Relaxed structures: GaAlSb2

In GaAlSb2 at 4 GPa, every Al atom was replaced by B or In. Each began in the structure of GaAlSb2, and the atoms and the lattice relaxed at 4 GPa within its symmetry.

GaBSb2 (P-4m2), at 4 GPa, relaxed in PBE (GPAW):
{"group": "P-4m2", "cell": {"a": 3.938, "c": 5.774}, "sites": [["B", "1c", 0.5, 0.5, 0.5], ["Ga", "1a", 0, 0, 0], ["Sb", "2g", 0, 0.5, 0.714]]}

GaInSb2 (P-4m2), at 4 GPa, relaxed in PBE (GPAW):
{"group": "P-4m2", "cell": {"a": 4.408, "c": 6.261}, "sites": [["Ga", "1a", 0, 0, 0], ["In", "1c", 0.5, 0.5, 0.5], ["Sb", "2g", 0, 0.5, 0.7671]]}
